Relaxed structures: WMo3STe7

One point defect at a time was put into WMo3STe7: Te vacancy (site 1 of 7); Te vacancy (site 3 of 7). The perfect cell has 24 atoms. Its lattice was held, and the atoms relaxed.

WMo3STe7 (Cm), relaxed in r2SCAN+rVV10:
{"group": "Cm", "cell": {"a": 28.848, "b": 3.493, "c": 6.043, "beta": 101.98}, "sites": [["Mo", "2a", 0.128, 0.5, 0.3065], ["Mo", "2a", 0.3742, 0.5, 0.2096], ["Mo", "2a", 0.3745, 0, 0.7081], ["S", "2a", 0.1793, 0, 0.5112], ["Te", "2a", 0.0612, 0, 0.3915], ["Te", "2a", 0.0658, 0.5, 0.8994], ["Te", "2a", 0.1919, 0.5, 0.025], ["Te", "2a", 0.3098, 0.5, 0.4798], ["Te", "2a", 0.3102, 0, 0.9774], ["Te", "2a", 0.4384, 0, 0.1058], ["Te", "2a", 0.4388, 0.5, 0.606], ["W", "2a", 0.1287, 0, 0.7797]]}

WMo3STe7 (Cm), relaxed in rVV10:
{"group": "Cm", "cell": {"a": 28.919, "b": 3.55, "c": 6.14, "beta": 102.15}, "sites": [["Mo", "2a", 0.1282, 0.5, 0.3077], ["Mo", "2a", 0.374, 0.5, 0.2096], ["Mo", "2a", 0.3743, 0, 0.7076], ["S", "2a", 0.1801, 0, 0.512], ["Te", "2a", 0.0603, 0, 0.3905], ["Te", "2a", 0.0651, 0.5, 0.8989], ["Te", "2a", 0.193, 0.5, 0.0265], ["Te", "2a", 0.3086, 0.5, 0.4788], ["Te", "2a", 0.3091, 0, 0.9759], ["Te", "2a", 0.439, 0, 0.1065], ["Te", "2a", 0.4396, 0.5, 0.6068], ["W", "2a", 0.1289, 0, 0.7791]]}

A neutral Te vacancy (site 1 of 7) in WMo3STe7 (Cm), 24-atom cell, relaxed in r2SCAN+rVV10:
23
Lattice="-1.2412 -3.4931 5.914 1.2412 -3.4931 -5.914 14.4242 1.7466 -0.0311" pbc="T T T"
Mo 11.763 -1.656 -4.702
Te 2.549 -3.495 -3.642
Te 9.558 -1.743 -3.05
S 5.803 -3.493 -2.944
Te 13.077 -1.784 -2.342
Mo 11.13 0 -1.71
Mo 11.109 -3.493 -1.602
W 4.01 -3.493 -1.352
Te 2.051 -5.241 -0.637
Te 2.05 -1.746 -0.637
Te 8.963 0 -0.106
Te 5.54 -5.232 0.095
Te 5.541 -1.755 0.094
Te 12.548 -3.493 0.654
Te 12.436 0 0.67
Mo 10.521 -1.837 1.212
Mo 3.342 -5.239 1.765
Mo 3.344 -1.748 1.765
Te 1.311 -3.492 2.279
Te 8.317 -1.749 2.864
S 4.568 -3.494 2.975
Te 11.835 -1.708 3.572
W 2.777 -3.493 4.569

A neutral Te vacancy (site 1 of 7) in WMo3STe7 (Cm), 24-atom cell, relaxed in rVV10:
23
Lattice="-1.2618 -3.5496 6.0085 1.2618 -3.5496 -6.0085 14.4595 1.7748 -0.0743" pbc="T T T"
Mo 11.795 -1.674 -4.818
Te 2.544 -3.552 -3.709
Te 9.554 -1.773 -3.136
S 5.851 -3.549 -2.999
Te 13.129 -1.812 -2.415
Mo 11.152 0 -1.777
Mo 11.126 -3.55 -1.655
W 4.035 -3.55 -1.385
Te 2.043 -5.326 -0.653
Te 2.041 -1.774 -0.653
Te 8.954 0 -0.146
Te 5.588 -5.314 0.092
Te 5.588 -1.785 0.091
Te 12.603 -3.549 0.629
Te 12.477 0 0.639
Mo 10.533 -1.876 1.19
Mo 3.353 -5.323 1.791
Mo 3.356 -1.776 1.791
Te 1.286 -3.548 2.308
Te 8.292 -1.776 2.873
S 4.595 -3.55 3.015
Te 11.867 -1.738 3.593
W 2.782 -3.55 4.632

A neutral Te vacancy (site 3 of 7) in WMo3STe7 (Cm), 24-atom cell, relaxed in r2SCAN+rVV10:
23
Lattice="-1.2412 -3.4931 5.914 1.2412 -3.4931 -5.914 14.4242 1.7466 -0.0311" pbc="T T T"
Mo 11.745 -1.747 -4.714
Te 2.58 -3.467 -3.557
Te 9.542 -1.747 -3.125
S 5.802 -3.526 -2.876
Te 13.11 -1.747 -2.373
Mo 11.124 -3.49 -1.768
Mo 11.123 -0.003 -1.768
W 4.017 -3.62 -1.282
Te 2.007 -5.24 -0.555
Te 2.117 -1.746 -0.617
Te 8.935 -3.501 -0.168
Te 8.935 0.008 -0.169
Te 5.502 -1.747 0.124
Te 12.477 -3.49 0.58
Te 12.479 -0.003 0.579
Mo 10.492 -1.746 1.194
Mo 3.376 -5.24 1.786
Mo 3.349 -1.746 1.827
Te 1.34 -3.52 2.357
Te 8.306 -1.746 2.799
S 4.561 -3.461 3.038
Te 11.862 -1.747 3.537
W 2.776 -3.366 4.632

A neutral Te vacancy (site 3 of 7) in WMo3STe7 (Cm), 24-atom cell, relaxed in rVV10:
23
Lattice="-1.2618 -3.5496 6.0085 1.2618 -3.5496 -6.0085 14.4595 1.7748 -0.0743" pbc="T T T"
Mo 11.781 -1.776 -4.821
Te 2.578 -3.525 -3.627
Te 9.538 -1.775 -3.209
S 5.853 -3.578 -2.932
Te 13.171 -1.775 -2.442
Mo 11.15 -3.546 -1.83
Mo 11.15 -0.004 -1.83
W 4.047 -3.689 -1.318
Te 1.992 -5.324 -0.573
Te 2.12 -1.774 -0.63
Te 8.925 -3.559 -0.205
Te 8.924 0.009 -0.206
Te 5.543 -1.775 0.115
Te 12.525 -3.547 0.556
Te 12.528 -0.003 0.555
Mo 10.507 -1.774 1.181
Mo 3.393 -5.324 1.809
Mo 3.366 -1.774 1.86
Te 1.317 -3.574 2.383
Te 8.284 -1.775 2.811
S 4.591 -3.52 3.077
Te 11.901 -1.775 3.561
W 2.786 -3.41 4.692
